Relaxed structures: Y3Au2Al

In Y3Au2Al, a fraction x of the Al atoms was replaced by Ga. Every composition used one cell of 12 atoms with 2 of these sites, and the atoms and the lattice relaxed.

Y3Au2Al (P4/mmm), relaxed in r2SCAN (our DFT code):
{"group": "P4/mmm", "cell": {"a": 3.589, "c": 10.832}, "sites": [["Al", "1d", 0.5, 0.5, 0.5], ["Au", "2h", 0.5, 0.5, 0.1713], ["Y", "1a", 0, 0, 0], ["Y", "2g", 0, 0, 0.3294]]}

Y3Au2Al (P4/mmm), relaxed in PBEsol (our DFT code):
{"group": "P4/mmm", "cell": {"a": 3.549, "c": 10.747}, "sites": [["Al", "1d", 0.5, 0.5, 0.5], ["Au", "2h", 0.5, 0.5, 0.1714], ["Y", "1a", 0, 0, 0], ["Y", "2g", 0, 0, 0.3295]]}

Y3Au2Al (P4/mmm), relaxed in mBEEF (VASP):
{"group": "P4/mmm", "cell": {"a": 3.588, "c": 10.801}, "sites": [["Al", "1d", 0.5, 0.5, 0.5], ["Au", "2h", 0.5, 0.5, 0.1722], ["Y", "1a", 0, 0, 0], ["Y", "2g", 0, 0, 0.3289]]}

Y3Au2Al (P4/mmm), relaxed in HSE12+SOC (our DFT code):
{"group": "P4/mmm", "cell": {"a": 3.593, "c": 10.792}, "sites": [["Al", "1d", 0.5, 0.5, 0.5], ["Au", "2h", 0.5, 0.5, 0.1748], ["Y", "1a", 0, 0, 0], ["Y", "2g", 0, 0, 0.3302]]}

Y3Au2Al (P4/mmm), relaxed in HSE06 (our DFT code):
{"group": "P4/mmm", "cell": {"a": 3.6, "c": 10.82}, "sites": [["Al", "1d", 0.5, 0.5, 0.5], ["Au", "2h", 0.5, 0.5, 0.1732], ["Y", "1a", 0, 0, 0], ["Y", "2g", 0, 0, 0.3304]]}

Y6Au4AlGa (I4/mmm), relaxed in PBEsol (our DFT code):
{"group": "I4/mmm", "cell": {"a": 5.014, "c": 21.406}, "sites": [["Al", "2a", 0, 0, 0], ["Au", "4e", 0, 0, 0.1634], ["Au", "4e", 0, 0, 0.3348], ["Ga", "2b", 0, 0, 0.5], ["Y", "4d", 0, 0.5, 0.25], ["Y", "8g", 0, 0.5, 0.0842]]}

Y6Au4AlGa (I4/mmm), relaxed in mBEEF (VASP):
{"group": "I4/mmm", "cell": {"a": 5.078, "c": 21.535}, "sites": [["Al", "2a", 0, 0, 0], ["Au", "4e", 0, 0, 0.1634], ["Au", "4e", 0, 0, 0.3352], ["Ga", "2b", 0, 0, 0.5], ["Y", "4d", 0, 0.5, 0.25], ["Y", "8g", 0, 0.5, 0.0848]]}

Y6Au4AlGa (I4/mmm), relaxed in HSE12+SOC (our DFT code):
{"group": "I4/mmm", "cell": {"a": 5.077, "c": 21.543}, "sites": [["Al", "2a", 0, 0, 0], ["Au", "4e", 0, 0, 0.1621], ["Au", "4e", 0, 0, 0.3357], ["Ga", "2b", 0, 0, 0.5], ["Y", "4d", 0, 0.5, 0.25], ["Y", "8g", 0, 0.5, 0.0842]]}

Y6Au4AlGa (I4/mmm), relaxed in HSE06 (our DFT code):
{"group": "I4/mmm", "cell": {"a": 5.086, "c": 21.59}, "sites": [["Al", "2a", 0, 0, 0], ["Au", "4e", 0, 0, 0.1628], ["Au", "4e", 0, 0, 0.3352], ["Ga", "2b", 0, 0, 0.5], ["Y", "4d", 0, 0.5, 0.25], ["Y", "8g", 0, 0.5, 0.0841]]}

Y3Au2Ga (P4/mmm), relaxed in r2SCAN (our DFT code):
{"group": "P4/mmm", "cell": {"a": 3.579, "c": 10.768}, "sites": [["Au", "2h", 0.5, 0.5, 0.1705], ["Ga", "1d", 0.5, 0.5, 0.5], ["Y", "1a", 0, 0, 0], ["Y", "2g", 0, 0, 0.3335]]}

Y3Au2Ga (P4/mmm), relaxed in mBEEF (VASP):
{"group": "P4/mmm", "cell": {"a": 3.583, "c": 10.761}, "sites": [["Au", "2h", 0.5, 0.5, 0.1714], ["Ga", "1d", 0.5, 0.5, 0.5], ["Y", "1a", 0, 0, 0], ["Y", "2g", 0, 0, 0.3319]]}

Y3Au2Ga (P4/mmm), relaxed in HSE12+SOC (our DFT code):
{"group": "P4/mmm", "cell": {"a": 3.582, "c": 10.764}, "sites": [["Au", "2h", 0.5, 0.5, 0.1727], ["Ga", "1d", 0.5, 0.5, 0.5], ["Y", "1a", 0, 0, 0], ["Y", "2g", 0, 0, 0.333]]}

Y3Au2Ga (P4/mmm), relaxed in HSE06 (our DFT code):
{"group": "P4/mmm", "cell": {"a": 3.59, "c": 10.779}, "sites": [["Au", "2h", 0.5, 0.5, 0.1716], ["Ga", "1d", 0.5, 0.5, 0.5], ["Y", "1a", 0, 0, 0], ["Y", "2g", 0, 0, 0.3334]]}
